Relaxed structures: LiVN2

One point defect at a time was put into LiVN2: Li vacancy; V-on-Li antisite. The perfect cell has 40 atoms. Its lattice was held, and the atoms relaxed.

LiVN2 (I-42d), relaxed in r2SCAN+rVV10:
{"group": "I-42d", "cell": {"a": 4.615, "c": 8.357}, "sites": [["Li", "4a", 0, 0, 0], ["N", "8d", 0.1949, 0.25, 0.625], ["V", "4b", 0, 0, 0.5]]}

A neutral Li vacancy in LiVN2 (I-42d), 40-atom cell, spin-polarized, relaxed in r2SCAN:
{"group": "I-4", "cell": {"a": 10.364, "c": 8.372}, "sites": [["Li", "2c", 0, 0.5, 0.25], ["Li", "8g", 0.0978, 0.8024, 0.746], ["Li", "8g", 0.1005, 0.2998, 0.9993], ["N", "8g", 0.0276, 0.6385, 0.6256], ["N", "8g", 0.0416, 0.1809, 0.3692], ["N", "8g", 0.0617, 0.1268, 0.8754], ["N", "8g", 0.0715, 0.6623, 0.1223], ["N", "8g", 0.2285, 0.2378, 0.6256], ["V", "2a", 0, 0, 0], ["V", "2d", 0, 0.5, 0.75], ["V", "8g", 0.0993, 0.7995, 0.2501], ["V", "8g", 0.1008, 0.301, 0.5015]]}

A neutral Li vacancy in LiVN2 (I-42d), 40-atom cell, spin-polarized, relaxed in PBEsol (doubtful):
{"group": "I-4", "cell": {"a": 10.32, "c": 8.362}, "sites": [["Li", "2c", 0, 0.5, 0.25], ["Li", "8g", 0.0978, 0.8026, 0.7458], ["Li", "8g", 0.1002, 0.2994, 0.9994], ["N", "8g", 0.0282, 0.6386, 0.6254], ["N", "8g", 0.0415, 0.1802, 0.3699], ["N", "8g", 0.0618, 0.1271, 0.8755], ["N", "8g", 0.0711, 0.662, 0.123], ["N", "8g", 0.229, 0.2384, 0.6256], ["V", "2a", 0, 0, 0], ["V", "2d", 0, 0.5, 0.75], ["V", "8g", 0.0993, 0.7994, 0.2504], ["V", "8g", 0.1009, 0.3012, 0.5014]]}

A neutral Li vacancy in LiVN2 (I-42d), 40-atom cell, spin-polarized, relaxed in r2SCAN+rVV10:
{"group": "I-4", "cell": {"a": 10.319, "c": 8.357}, "sites": [["Li", "2d", 0, 0.5, 0.75], ["Li", "8g", 0.0978, 0.1977, 0.2461], ["Li", "8g", 0.1004, 0.7003, 0.4994], ["N", "8g", 0.0285, 0.3611, 0.1255], ["N", "8g", 0.0418, 0.8207, 0.8699], ["N", "8g", 0.0613, 0.8723, 0.3754], ["N", "8g", 0.0708, 0.3381, 0.6227], ["N", "8g", 0.2294, 0.7615, 0.1257], ["V", "2b", 0, 0, 0.5], ["V", "2c", 0, 0.5, 0.25], ["V", "8g", 0.0994, 0.2003, 0.7503], ["V", "8g", 0.1008, 0.6991, 0.0014]]}

A neutral V-on-Li antisite in LiVN2 (I-42d), 40-atom cell, spin-polarized, relaxed in r2SCAN:
{"group": "I-4", "cell": {"a": 10.364, "c": 8.372}, "sites": [["Li", "2c", 0, 0.5, 0.25], ["Li", "8g", 0.098, 0.7975, 0.7526], ["Li", "8g", 0.0992, 0.3006, 0.0013], ["N", "8g", 0.0268, 0.6387, 0.6239], ["N", "8g", 0.0367, 0.1594, 0.3826], ["N", "8g", 0.0614, 0.1281, 0.8753], ["N", "8g", 0.075, 0.6607, 0.1278], ["N", "8g", 0.2271, 0.2413, 0.6262], ["V", "2a", 0, 0, 0], ["V", "2b", 0, 0, 0.5], ["V", "2d", 0, 0.5, 0.75], ["V", "8g", 0.0994, 0.299, 0.5001], ["V", "8g", 0.1026, 0.8006, 0.2497]]}

A neutral V-on-Li antisite in LiVN2 (I-42d), 40-atom cell, spin-polarized, relaxed in PBEsol:
{"group": "I-4", "cell": {"a": 10.32, "c": 8.362}, "sites": [["Li", "2c", 0, 0.5, 0.25], ["Li", "8g", 0.0971, 0.7977, 0.7519], ["Li", "8g", 0.0986, 0.3004, 0.0012], ["N", "8g", 0.027, 0.6388, 0.6236], ["N", "8g", 0.0364, 0.1558, 0.3848], ["N", "8g", 0.0613, 0.1283, 0.875], ["N", "8g", 0.0755, 0.6608, 0.1281], ["N", "8g", 0.228, 0.242, 0.6257], ["V", "2a", 0, 0, 0], ["V", "2b", 0, 0, 0.5], ["V", "2d", 0, 0.5, 0.75], ["V", "8g", 0.0992, 0.2984, 0.4999], ["V", "8g", 0.1032, 0.8011, 0.2506]]}

A neutral V-on-Li antisite in LiVN2 (I-42d), 40-atom cell, spin-polarized, relaxed in r2SCAN+rVV10:
{"group": "I-4", "cell": {"a": 10.319, "c": 8.357}, "sites": [["Li", "2d", 0, 0.5, 0.75], ["Li", "8g", 0.0982, 0.2024, 0.2524], ["Li", "8g", 0.0992, 0.6995, 0.5011], ["N", "8g", 0.0278, 0.3609, 0.124], ["N", "8g", 0.0374, 0.8408, 0.8823], ["N", "8g", 0.0609, 0.8711, 0.3752], ["N", "8g", 0.0738, 0.3396, 0.6275], ["N", "8g", 0.2281, 0.7584, 0.1261], ["V", "2a", 0, 0, 0], ["V", "2b", 0, 0, 0.5], ["V", "2c", 0, 0.5, 0.25], ["V", "8g", 0.0995, 0.7007, 0.0002], ["V", "8g", 0.1026, 0.1995, 0.7497]]}
